Be3ZnS3Te (Pm)

Be3ZnS3Te was built from Cd3ZnS3Te (Pm; itself made from CdS by substitution) by replacing Cd by Mg, then replacing Mg by Be.

r2SCAN: meta-GGA DFT (VASP), gave the structure
HSE06: hybrid DFT (VASP), at the r2SCAN geometry
PBEsol: plane-wave DFT (GPAW), relaxed for itself

Computing times, on virtual CPUs of a shared Intel Xeon server
Method | k-points | One run
r2SCAN (VASP) | 4×7×4 | not given
PBEsol (GPAW) | 4×7×4 | 63 s on 2 CPUs
TASK (VASP) | 4×7×4 | not given
PBE0 (VASP) | 2×4×2 | not given
HSE06 (VASP) | 2×4×2 | not given
HSE06+BSE (VASP) | 5×7×4 | not given
One run is the wall time to compute the 8-atom cell from scratch, at fixed geometry with those k-points, plus any analysis of its bands, orbitals and charges, which differs between methods. The time of a method with +BSE in its name includes its semilocal bands and screening, but not the run whose gap it borrows.

Spin-orbit coupling is left out of the properties listed below, though the crystal holds Te. The formation energy's elemental references include the S8 molecule. Optical values are for the mean permittivity over polarisations, from direct transitions, broadened by 0.1 eV or more, and lack excitons, local fields and phonons. They have a k-mesh of their own (8×14×8), which can leave them a few per cent off. For HSE06 they come from its own bands, often on a coarser mesh. The onset of absorption is not the band gap. In tests on known crystals, it was typically 23% too low in PBEsol and 8% too low in r2SCAN, but 9% too high with the hybrid HSE06.

data_Be3ZnS3Te
_symmetry_space_group_name_H-M 'Pm'
_symmetry_Int_Tables_number 6
_cell_length_a 6.051
_cell_length_b 3.653
_cell_length_c 6.417
_cell_angle_alpha 90
_cell_angle_beta 90.71
_cell_angle_gamma 90
loop_
_atom_site_label
_atom_site_fract_x
_atom_site_fract_y
_atom_site_fract_z
S1 0.1016 0 0.159
S2 0.1298 0.5 0.6762
S3 0.6316 0 0.8149
Zn1 0.477 0 0.1347
Be1 0.0311 0.5 0.3364
Be2 0.4883 0.5 0.6931
Be3 0.9941 0 0.8307
Te1 0.6386 0.5 0.355

Property | Method and value
Band gap (eV) | r2SCAN gives 1.59, HSE06 gives 2.05, PBEsol gives 1.06
Formation energy (eV/atom) | r2SCAN gives −0.843, PBEsol gives −0.737
Volume per atom (Å³) | r2SCAN gives 17.73, PBEsol gives 17.37
Onset of strong absorption (10 per μm), in eV | r2SCAN gives 4.08, HSE06 gives 4.60, PBEsol gives 3.53

In r2SCAN the gap is indirect; the valence edge is mainly Te p. PBE0 typically makes a semiconductor's gap 0.5 eV too wide. The hybrid PBE0 in the program VASP disagrees on the band gap, giving 2.75 eV.

At 0 K, the machine-learned potential MACE-MPA-0 finds no imaginary vibration in a supercell of 64 atoms.